AlB5N4Sb2 (Cm)

This crystal was derived from GaB5N4P2 (Cm; itself made from BN by substitution) by replacing Ga by Al, then replacing P by Sb.

Method
Structure relaxed by PBEsol in the program VASP. Relaxed separately: the machine-learned potential PET-OMAD-S.

Computing times, on virtual CPUs of a shared server
Method | k-points | Work | Runs | Total CPU time
PBEsol (VASP) | 11×11×11 | 4 cells of 12 atoms, relaxed | 35 | 9 h
r2SCAN (VASP) | 11×11×11 | 2 cells of 12 atoms, relaxed | 8 | 13 h
PET-OMAD-S | n/a | 4 cells of 12 atoms, relaxed, some with phonons | 224 | 1.1 min
This crystal was computed as one of a series. A total includes any relaxation, mostly from another method's geometry, and further runs for band edges, spin states, other properties or references, whose cells and meshes can differ.

An atom moved by 1.2 Å as the cell relaxed, so its bonds may not be those that it was built with. A machine-learned potential finds that this structure, once disturbed, distorts and gains at least 95 meV per atom.

Structure
data_AlB5N4Sb2
_symmetry_space_group_name_H-M 'Cm'
_symmetry_Int_Tables_number 8
_cell_length_a 15.534
_cell_length_b 2.718
_cell_length_c 9.866
_cell_angle_alpha 90
_cell_angle_beta 127.07
_cell_angle_gamma 90
loop_
_atom_site_label
_atom_site_fract_x
_atom_site_fract_y
_atom_site_fract_z
B1 0.0171 0 0.0117
B2 0.2481 0 0.4556
B3 0.874 0 0.4303
B4 0.4827 0 0.1926
B5 0.5938 0 0.4039
N1 0.496 0 0.0605
N2 0.3378 0 0.4484
N3 0.0617 0 0.9229
N4 0.7028 0 0.4548
Sb1 0.0635 0 0.581
Sb2 0.8363 0 0.1481
Al1 0.6195 0 0.8901

Properties
Property | PBEsol | PET-OMAD-S
Formation energy (eV/atom) | −0.339 | −0.347
Volume per atom (Å³) | 13.85 | 13.64

It has no band gap in PBEsol, and the states at the Fermi level are mainly Sb p and B p.

Stability
At 0 K, PET-OMAD-S finds it unstable against strain.